Relaxed structures: InGaTe2

The amount of Pb in InGaTe2 was varied, by putting it in place of one In atom in cells of 32 and 16 atoms. In each cell the atoms and the lattice relaxed.

InGaTe2 (P4/mmm), relaxed in r2SCAN (our DFT code):
{"group": "P4/mmm", "cell": {"a": 4.268, "c": 6.141}, "sites": [["Ga", "1d", 0.5, 0.5, 0.5], ["In", "1a", 0, 0, 0], ["Te", "1b", 0, 0, 0.5], ["Te", "1c", 0.5, 0.5, 0]]}

Pb substituting for In in InGaTe2 (P4/mmm), 12.5% Pb, relaxed in r2SCAN (our DFT code):
{"group": "I4/mmm", "cell": {"a": 12.207, "c": 12.131}, "sites": [["Ga", "16n", 0, 0.2505, 0.2508], ["In", "2b", 0, 0, 0.5], ["In", "4c", 0, 0.5, 0], ["In", "8h", 0.2496, 0.2496, 0.5], ["Pb", "2a", 0, 0, 0], ["Te", "4d", 0, 0.5, 0.25], ["Te", "4e", 0, 0, 0.2559], ["Te", "8f", 0.25, 0.25, 0.25], ["Te", "8i", 0, 0.2556, 0], ["Te", "8j", 0, 0.2503, 0.5]]}

Pb substituting for In in InGaTe2 (P4/mmm), 12.5% Pb, relaxed in PBE (our DFT code):
{"group": "I4/mmm", "cell": {"a": 12.315, "c": 12.246}, "sites": [["Ga", "16n", 0, 0.2505, 0.2506], ["In", "2b", 0, 0, 0.5], ["In", "4c", 0, 0.5, 0], ["In", "8h", 0.2496, 0.2496, 0.5], ["Pb", "2a", 0, 0, 0], ["Te", "4d", 0, 0.5, 0.25], ["Te", "4e", 0, 0, 0.2555], ["Te", "8f", 0.25, 0.25, 0.25], ["Te", "8i", 0, 0.2553, 0], ["Te", "8j", 0, 0.2502, 0.5]]}

Pb substituting for In in InGaTe2 (P4/mmm), 25% Pb, relaxed in r2SCAN (our DFT code):
{"group": "I4/mmm", "cell": {"a": 8.666, "c": 12.198}, "sites": [["Ga", "8f", 0.25, 0.25, 0.25], ["In", "2b", 0, 0, 0.5], ["In", "4c", 0, 0.5, 0], ["Pb", "2a", 0, 0, 0], ["Te", "4d", 0, 0.5, 0.25], ["Te", "4e", 0, 0, 0.2557], ["Te", "8h", 0.2446, 0.2446, 0.5]]}

Pb substituting for In in InGaTe2 (P4/mmm), 25% Pb, relaxed in PBE (our DFT code):
{"group": "I4/mmm", "cell": {"a": 8.743, "c": 12.305}, "sites": [["Ga", "8f", 0.25, 0.25, 0.25], ["In", "2b", 0, 0, 0.5], ["In", "4c", 0, 0.5, 0], ["Pb", "2a", 0, 0, 0], ["Te", "4d", 0, 0.5, 0.25], ["Te", "4e", 0, 0, 0.2554], ["Te", "8h", 0.2448, 0.2448, 0.5]]}

Pb substituting for In in InGaTe2 (P4/mmm), 25% Pb, relaxed in PBEsol (GPAW):
{"group": "I4/mmm", "cell": {"a": 8.546, "c": 12.032}, "sites": [["Ga", "8f", 0.25, 0.25, 0.25], ["In", "2b", 0, 0, 0.5], ["In", "4c", 0, 0.5, 0], ["Pb", "2a", 0, 0, 0], ["Te", "4d", 0, 0.5, 0.25], ["Te", "4e", 0, 0, 0.2553], ["Te", "8h", 0.2448, 0.2448, 0.5]]}
